Crystal record: ScMnC2 (P4/nmm)

This crystal was built from ScFeC2 (P4/nmm) by replacing Fe by Mn.

PBEsol: plane-wave DFT (our DFT code), gave the structure
HSE06: hybrid DFT (our DFT code), relaxed for itself
PET-OMat-S: machine-learned potential, relaxed for itself
r2SCAN: meta-GGA DFT (our DFT code), relaxed for itself

Computing times, on virtual CPUs of a shared AMD EPYC server
Method | k-points | One run
PBEsol (our DFT code) | 11×11×5 | 36 s on 1 CPU
r2SCAN (our DFT code) | 11×11×5 | 34 s on 1 CPU
mBEEF (VASP) | 11×11×5 | not given
HSE06 (our DFT code) | 9×9×4 | 59 s on 6 CPUs
PET-OMat-S | n/a | under 1 s on 1 CPU
PBEsol+DMFT (w2dynamics) | 14×14×6 | not given
One run is the wall time to compute the 8-atom cell from scratch, at fixed geometry with those k-points, plus any analysis of its bands, orbitals and charges, which differs between methods. DMFT's k-points and times are for primitive cells, which can have fewer atoms, and one run covers its bands and all the iterations of its loop.

The formation energy's elemental references include diamond-cubic C and antiferromagnetic fcc Mn. HSE06 tends to make a metal's bands too wide and its moments too large, so a GGA is often nearer to measurement. The density of states is a broadened average over interpolated bands, and can be 20% or more from the value at the Fermi level itself. Bulk ScMnC2 was computed with parallel spins. At its relaxed geometry under PBEsol, one antiparallel start ends within 15 meV per magnetic atom, so the true order is left open.

The crystal is tetragonal (P4/nmm). Its primitive cell in extended XYZ format, in Å:
8
Lattice="3.2879 0 0 0 3.2879 0 0 0 7.4383" pbc="T T T"
C 1.644 0 4.789
C 0 1.644 2.649
C 1.644 0 6.204
C 0 1.644 1.234
Sc 1.644 0 2.602
Sc 0 1.644 4.836
Mn 0 0 0
Mn 1.644 1.644 0

At 0 K, PBEsol finds no imaginary vibration at the zone centre, though r2SCAN finds it unstable against strain.

Property | Method and value
Formation energy (eV/atom) | PBEsol gives −0.334, PET-OMat-S gives −0.343
Spin moment per atom (μB) | PBEsol gives 0.26, HSE06 gives 0.85, r2SCAN gives 0.51
Volume per atom (Å³) | PBEsol gives 10.05, PET-OMat-S gives 10.40
Bulk modulus (GPa) | PBEsol gives 204, PET-OMat-S gives 198
Density of states at E_F (states/eV per atom) | PBEsol gives 0.58, HSE06 gives 0.30, r2SCAN gives 0.33
Shear modulus (GPa) | PBEsol gives 90, PET-OMat-S gives 91

It has no band gap in PBEsol, and the states at the Fermi level are mainly Mn d. It has none in HSE06 either. Dynamical mean-field theory (PBEsol+DMFT in w2dynamics; U = 6 eV and J = 0.76 eV on Mn d) describes the paramagnet at 600 K. Such results depend on U and J. The paramagnet is a metal whose quasiparticles are damped, so its mass enhancement is rough. It has a mass enhancement of 2.0 and unscreened d moments of up to 0.9 μB.